Trigonal Sn4PtS2Se8 from first principles

The starting structure is that of SnSe2 (P-3m1), with 1/5 of the Sn replaced by Pt and 1/5 of the Se replaced by S in one ordered arrangement.

VASP relaxed the cell in rev-vdW-DF2, with PBE PAW potentials (S, Se, Sn_d, Pt), a 500 eV cutoff, Gaussian smearing of 0.1 eV. That geometry also served for r2SCAN (VASP).

Computing times, on virtual CPUs of a shared server
Method | k-points | Work | Runs | Total CPU time
rev-vdW-DF2 (VASP) | 9×9×1 | 4 cells of 15 atoms, relaxed | 45 | 19 h
r2SCAN (VASP) | 9×9×1 | 4 cells of 15 atoms, fixed geometry | 25 | 3.9 h
This crystal was computed as one of a series. A total includes any relaxation, mostly from another method's geometry, and further runs for band edges, spin states, other properties or references, whose cells and meshes can differ.

Spin-orbit coupling is left out of the properties listed below, though the crystal holds Pt. The formation energy's elemental references include the S8 molecule.

The crystal is trigonal (P3m1). Its primitive cell in POSCAR format:
Sn4PtS2Se8
1.0
3.8095 0 0
-1.9047 3.2991 0
0 0 29.0565
S Se Sn Pt
2 8 4 1
Direct
0.3333 0.6667 0.2413
0.3333 0.6667 0.8589
0.6667 0.3333 0.1593
0.3333 0.6667 0.0684
0.6667 0.3333 0.3279
0.6667 0.3333 0.5402
0.3333 0.6667 0.4393
0.6667 0.3333 0.7533
0.3333 0.6667 0.6517
0.6667 0.3333 0.9568
0 0 0.0122
0 0 0.3835
0 0 0.5959
0 0 0.8087
0 0 0.2025

Pt has 3 S at 2.47 and 3 Se at 2.53 Å.

Property | Method and value
Band gap (eV) | rev-vdW-DF2 gives 0.00, r2SCAN gives 0.16
Formation energy (eV/atom) | rev-vdW-DF2 gives −0.360
Volume per atom (Å³) | rev-vdW-DF2 gives 24.35

It has no band gap in rev-vdW-DF2.